Computed properties of SrAl2SnO6 (P-3m1)

SrAl2SnO6 was modelled from SrAl2HfO6 (P-3m1; itself made from YAlO3 by substitution) by replacing Hf by Sn.

How was it computed?
Structure relaxed by PBE in the program VASP. Also run on that structure: the hybrid HSE06@PBE (GPAW). Relaxed separately: the machine-learned potential MACE-MPA-0.

Computing times, on virtual CPUs of a shared server
Method | k-points | One run
PBE (VASP) | 11×11×3 | not given
rSCAN (VASP) | 11×11×3 | not given
HSE06@PBE (GPAW) | 6×6×2 | 3.9 min on 6 CPUs
MACE-MPA-0 | n/a | under 1 s on 1 CPU
One run is the wall time to compute the 10-atom cell from scratch, at fixed geometry with those k-points, plus any analysis of its bands, orbitals and charges, which differs between methods.

A machine-learned potential finds that this structure, once disturbed, distorts and gains at least 113 meV per atom.

Where are the atoms?
The crystal is trigonal (P-3m1). Its primitive cell in JSON:
{"lattice_angstrom": [[3.5287, 0.0, 0.0], [-1.7643, 3.0559, 0.0], [0.0, 0.0, 11.5418]], "species": ["O", "O", "O", "O", "O", "O", "Al", "Al", "Sr", "Sn"], "fractional": [[0.6667, 0.3333, 0.8792], [0.3333, 0.6667, 0.4326], [0.3333, 0.6667, 0.1208], [0.6667, 0.3333, 0.5674], [0.0, 0.0, 0.7], [0.0, 0.0, 0.3], [0.3333, 0.6667, 0.2685], [0.6667, 0.3333, 0.7315], [0.0, 0.0, 0.0], [0.0, 0.0, 0.5]]}

What does the calculation predict?
Property | PBE | HSE06@PBE | MACE-MPA-0
Band gap (eV) | 1.12 | 2.55 | n/a
Formation energy (eV/atom) | −2.345 | n/a | −2.507
Volume per atom (Å³) | 12.45 | n/a | 12.36
Bulk modulus (GPa) | n/a | n/a | 147

In PBE the gap is nearly direct; the valence edge is mainly O p; the conduction edge is mainly O p, Sn s and O s.

What is known of its stability?
At 0 K, MACE-MPA-0 finds it unstable, with imaginary vibration in a supercell of 40 atoms (down to 39i cm⁻¹).